C6H14P4O4Te2 (P-1)

This crystal was built from C6H14N4O4S2 (P-1) by replacing S by Te, then replacing N by P.

Method
The geometry is from r2SCAN+D3(BJ) (our DFT code, 500 eV cutoff) under symmetry constraints. Single-point runs followed with the hybrid HSE06+D3(BJ) (our DFT code).

Computing times, on virtual CPUs of a shared AMD EPYC server
Method | k-points | One run
r2SCAN+D3(BJ) (our DFT code) | 3×3×2 | 59 s on 1 CPU
r2SCAN+D3(BJ) (VASP) | 3×3×2 | not given
mBJ (VASP) | 3×3×2 | not given
r2SCAN0 (VASP) | 2×2×1 | not given
HSE06+D3(BJ) (our DFT code) | 3×3×2 | 90 s on 2 CPUs
One run is the wall time to compute the 30-atom cell from scratch, at fixed geometry with those k-points, plus any analysis of its bands, orbitals and charges, which differs between methods. Semilocal runs correct the energies, forces and stresses of HSE06+D3(BJ) (our DFT code) for a coarse k-mesh, and a single run's time leaves them out.

An atom moved by 1.6 Å as the cell relaxed, so its bonds may not be those that it was built with. The cell's proportions changed by 31% as it relaxed. Spin-orbit coupling is left out of the properties listed below, though the crystal holds Te. The formation energy's elemental references include diamond-cubic C and orthorhombic P. The HSE06+D3(BJ) k-mesh is coarse, which can put its gap about 0.05 eV off.

Properties
Property | Method and value
Band gap (eV) | r2SCAN+D3(BJ) gives 0.65, HSE06+D3(BJ) gives 1.11
Formation energy (eV/atom) | r2SCAN+D3(BJ) gives −0.138
Volume per atom (Å³) | r2SCAN+D3(BJ) gives 13.53

In r2SCAN+D3(BJ) the gap is indirect; the valence edge is mainly Te p; the conduction edge is mainly C p and Te p. r2SCAN0 typically makes a semiconductor's gap 0.7 eV too wide. The hybrid r2SCAN0 in the program VASP disagrees on the band gap, giving 1.96 eV. The machine-learned potential SevenNet-l3i5+D3(BJ) has no result, as it relaxes the crystal to another structure.

Stability
At 0 K, rVV10 in our DFT code finds no imaginary vibration at the zone centre.

Structure
Triclinic, P-1 (No. 2), with a = 5.921 Å, b = 7.592 Å, c = 10.068 Å, α = 105.4°, β = 103.6°, γ = 102.1°
H 2i (0.128, 0.653, 0.1228), 2i (0.741, 0.287, 0.0471), 2i (0.595, 0.282, 0.6168), 2i (0.218, 0.108, 0.5373), 2i (0.538, 0.439, 0.2275), 2i (0.494, 0.199, 0.2235), 2i (0.331, 0.341, 0.3117)
C 2i (0.430, 0.185, 0.8029), 2i (0.089, 0.525, 0.5761), 2i (0.500, 0.342, 0.2864)
P 2i (0.321, 0.633, 0.0633), 2i (0.447, 0.115, 0.6239)
O 2i (0.028, 0.500, 0.6774), 2i (0.312, 0.597, 0.5762)
Te 2i (0.142, 0.058, 0.8540)